Relaxed structures: AgHgAsS3

In AgHgAsS3, a fraction x of the Hg atoms was replaced by Cd. Every composition used one cell of 12 atoms with 2 of these sites, and the atoms and the lattice relaxed.

AgHgAsS3 (Cc), relaxed in r2SCAN (VASP):
{"group": "Cc", "cell": {"a": 6.698, "b": 11.344, "c": 7.845, "beta": 113.98}, "sites": [["Ag", "4a", 0.4993, 0.4804, 0.2465], ["As", "4a", 0.0274, 0.3534, 0.7946], ["Hg", "4a", 0.0256, 0.3181, 0.2822], ["S", "4a", 0.3944, 0.376, 0.9405], ["S", "4a", 0.4249, 0.0092, 0.9203], ["S", "4a", 0.469, 0.2853, 0.4835]]}

AgHgAsS3 (Cc), relaxed in optB88-vdW (SIESTA):
{"group": "Cc", "cell": {"a": 6.83, "b": 11.513, "c": 7.776, "beta": 115.39}, "sites": [["Ag", "4a", 0.4977, 0.2366, 0.7476], ["As", "4a", 0.0167, 0.4012, 0.7827], ["Hg", "4a", 0.0093, 0.0692, 0.7854], ["S", "4a", 0.2485, 0.2454, 0.9288], ["S", "4a", 0.2617, 0.4543, 0.4816], ["S", "4a", 0.2931, 0.1183, 0.4416]]}

Ag2CdHgAs2S6 (P1), relaxed in PBEsol (VASP):
12
Lattice="3.3329 -5.6091 0.0099 3.325 5.6042 -0.0356 -3.1936 -0.0263 6.9071" pbc="T T T"
Ag 2.547 5.281 1.736
As 2.539 1.62 1.915
Hg 2.624 -2.112 2.033
S 1.471 -0.114 2.92
S 1.217 -4.234 3.017
S 1.588 3.224 3.285
Ag 0.978 -5.353 5.221
As 0.921 -1.665 5.353
Cd 1.026 2.157 5.536
S -0.106 0.084 6.346
S -0.394 4.177 6.416
S -0.013 -3.285 6.742

Ag2CdHgAs2S6 (P1), relaxed in optB88-vdW (SIESTA):
12
Lattice="3.4059 -5.7446 -0.0271 3.4059 5.7441 -0.0861 -3.3601 -0.037 7.0541" pbc="T T T"
Ag 2.584 5.554 1.655
As 2.569 1.727 1.939
Hg 2.633 -2.091 1.974
S 1.486 -0.055 2.997
S 1.241 -4.246 3.097
S 1.573 3.387 3.334
Ag 0.916 -5.625 5.261
As 0.853 -1.769 5.438
Cd 0.956 2.097 5.515
S -0.169 0.032 6.501
S -0.458 4.158 6.537
S -0.133 -3.444 6.853

AgCdAsS3 (Cc), relaxed in PBEsol (VASP):
{"group": "Cc", "cell": {"a": 6.649, "b": 11.213, "c": 7.593, "beta": 114.96}, "sites": [["Ag", "4a", 0.0099, 0.0281, 0.7569], ["As", "4a", 0.0109, 0.3549, 0.7767], ["Cd", "4a", 0.0402, 0.3048, 0.3036], ["S", "4a", 0.389, 0.3752, 0.9325], ["S", "4a", 0.4266, 0.0105, 0.9224], ["S", "4a", 0.4639, 0.2896, 0.4755]]}

AgCdAsS3 (Cc), relaxed in optB88-vdW (SIESTA):
{"group": "Cc", "cell": {"a": 6.794, "b": 11.462, "c": 7.699, "beta": 115.42}, "sites": [["Ag", "4a", 0.4931, 0.2359, 0.749], ["As", "4a", 0.0196, 0.4021, 0.78], ["Cd", "4a", 0.01, 0.0661, 0.7899], ["S", "4a", 0.2476, 0.2459, 0.9334], ["S", "4a", 0.2665, 0.4519, 0.4776], ["S", "4a", 0.2902, 0.1138, 0.4377]]}
